Relaxed structures: NbCoPb

Biaxial strain was applied to NbCoPb in the (110) plane. Positive strain is tensile. The atoms and the rest of the lattice relaxed, so that the only stress is the imposed one.

NbCoPb (F-43m), +1.5% biaxial strain in the (110) plane, relaxed in PBEsol (VASP):
{"group": "Imm2", "cell": {"a": 4.166, "b": 4.29, "c": 6.067}, "sites": [["Co", "2b", 0, 0.5, 0.2472], ["Nb", "2a", 0, 0, 0.5002], ["Pb", "2a", 0, 0, 0.0026]]}

NbCoPb (F-43m), +3% biaxial strain in the (110) plane, relaxed in PBEsol (VASP):
{"group": "Imm2", "cell": {"a": 4.106, "b": 4.353, "c": 6.157}, "sites": [["Co", "2b", 0, 0.5, 0.2445], ["Nb", "2a", 0, 0, 0.5004], ["Pb", "2a", 0, 0, 0.0051]]}

NbCoPb (F-43m), +4.5% biaxial strain in the (110) plane, relaxed in PBEsol (VASP):
{"group": "Imm2", "cell": {"a": 4.048, "b": 4.417, "c": 6.246}, "sites": [["Co", "2b", 0, 0.5, 0.242], ["Nb", "2a", 0, 0, 0.5004], ["Pb", "2a", 0, 0, 0.0076]]}

NbCoPb (F-43m), +4.5% biaxial strain in the (110) plane, other dimensions held, relaxed in PBEsol (VASP):
{"group": "Imm2", "cell": {"a": 4.227, "b": 4.417, "c": 6.246}, "sites": [["Co", "2b", 0, 0.5, 0.2451], ["Nb", "2a", 0, 0, 0.5016], ["Pb", "2a", 0, 0, 0.0034]]}
